Relaxed structures: SrIrZnSn

Films of SrIrZnSn with (11-20) faces were cut to different thicknesses. Each has the bulk's composition, and bare surfaces. Indices refer to the conventional cell of the ordered crystal (R3m). The in-plane lattice was held at the bulk's, and all atoms relaxed.

SrIrZnSn (R3m), relaxed in r2SCAN+SOC:
{"group": "R3m", "cell": {"a": 4.429, "c": 17.051}, "sites": [["Ir", "3a", 0, 0, 0.807], ["Sn", "3a", 0, 0, 0.1958], ["Sr", "3a", 0, 0, 0.0001], ["Zn", "3a", 0, 0, 0.4558]]}

The (11-20) surface of SrIrZnSn (R3m), 4.4 Å film, relaxed in r2SCAN:
8
Lattice="7.6397 -0.0527 0 -2.4553 5.7171 0 0 0 15.208" pbc="T T F"
Zn -1.405 3.896 6.187
Sn 4.895 0.242 6.256
Sr 2.279 2.539 6.547
Ir 0.26 5.154 7.416
Ir 5.308 2.269 7.792
Sr 4.871 5.371 8.661
Zn 3.642 1.011 9.021
Sn -0.153 3.127 8.952

The (11-20) surface of SrIrZnSn (R3m), 4.4 Å film, relaxed in PBEsol:
8
Lattice="7.5595 -0.0175 0 -2.4036 5.6506 0 0 0 15.208" pbc="T T F"
Zn -1.464 3.896 6.204
Sn 4.913 0.243 6.291
Sr 2.282 2.504 6.505
Ir 0.289 5.101 7.374
Ir 5.27 2.267 7.834
Sr 4.86 5.321 8.703
Sn -0.068 3.077 8.917
Zn 3.518 1.062 9.004

The (11-20) surface of SrIrZnSn (R3m), 6.6 Å film, relaxed in r2SCAN:
12
Lattice="7.6397 -0.0527 0 -2.4553 5.7171 0 0 0 17.4161" pbc="T T F"
Sr 2.392 2.893 6.29
Sn 4.946 0.65 6.523
Zn 6.074 3.222 6.452
Ir 0.204 5.014 6.728
Zn 3.156 0.724 8.708
Ir 5.223 2.212 8.708
Sn 0.164 3.308 8.708
Sr 5.233 5.534 8.708
Ir 0.204 5.014 10.688
Sn 4.946 0.65 10.893
Zn 6.074 3.222 10.965
Sr 2.392 2.893 11.126

The (11-20) surface of SrIrZnSn (R3m), 6.6 Å film, relaxed in PBEsol:
12
Lattice="7.5595 -0.0175 0 -2.4036 5.6506 0 0 0 17.4161" pbc="T T F"
Sr 2.38 2.888 6.228
Zn 6.024 3.238 6.448
Sn 4.903 0.634 6.613
Ir 0.245 4.943 6.833
Zn 2.979 0.937 8.708
Ir 5.194 2.242 8.708
Sn 0.249 3.154 8.708
Sr 5.213 5.44 8.708
Ir 0.245 4.943 10.583
Sn 4.903 0.634 10.803
Zn 6.024 3.238 10.968
Sr 2.38 2.888 11.188

The (11-20) surface of SrIrZnSn (R3m), 8.8 Å film, relaxed in r2SCAN:
16
Lattice="7.6397 -0.0527 0 -2.4553 5.7171 0 0 0 19.6241" pbc="T T F"
Sn 4.855 0.622 6.389
Sr 2.364 2.866 6.388
Zn 6.064 3.2 6.366
Ir 0.17 4.966 6.783
Sr -2.418 5.676 8.47
Ir 5.265 2.232 8.588
Zn 3.25 0.608 8.812
Sn 0.148 3.439 8.894
Sn 5.195 0.554 10.73
Zn 5.842 3.441 10.812
Ir 0.218 5.117 11.036
Sr 2.629 2.791 11.154
Ir 5.218 2.081 12.841
Sr 7.412 -0.019 13.236
Sn -0.192 3.507 13.235
Zn 3.472 0.368 13.258

The (11-20) surface of SrIrZnSn (R3m), 8.8 Å film, relaxed in PBEsol:
16
Lattice="7.5595 -0.0175 0 -2.4036 5.6506 0 0 0 19.6241" pbc="T T F"
Sn 4.84 0.614 6.418
Sr 2.365 2.83 6.436
Zn 6.004 3.211 6.376
Ir 0.199 4.926 6.799
Sr -2.363 5.61 8.476
Ir 5.204 2.241 8.59
Zn 3.183 0.644 8.822
Sn 0.167 3.393 8.908
Sn 5.149 0.559 10.716
Zn 5.761 3.461 10.803
Ir 0.223 5.075 11.034
Sr 2.619 2.776 11.148
Ir 5.181 2.092 12.825
Sr 7.347 -0.004 13.188
Zn 3.426 0.394 13.248
Sn -0.142 3.448 13.207

The (11-20) surface of SrIrZnSn (R3m), 8.8 Å film, relaxed in r2SCAN+SOC:
16
Lattice="7.6468 -0.0644 0 -2.4663 5.7246 0 0 0 19.6241" pbc="T T F"
Sn 4.868 0.616 6.393
Sr 2.376 2.861 6.403
Zn 6.072 3.194 6.378
Ir 0.172 4.974 6.777
Sr -2.432 5.682 8.476
Ir 5.25 2.224 8.59
Zn 3.24 0.603 8.815
Sn 0.135 3.44 8.889
Sn 5.191 0.545 10.735
Zn 5.83 3.433 10.809
Ir 0.194 5.119 11.034
Sr 2.624 2.787 11.148
Ir 5.228 2.08 12.847
Sr 7.432 -0.033 13.221
Zn 3.482 0.364 13.246
Sn -0.188 3.51 13.231
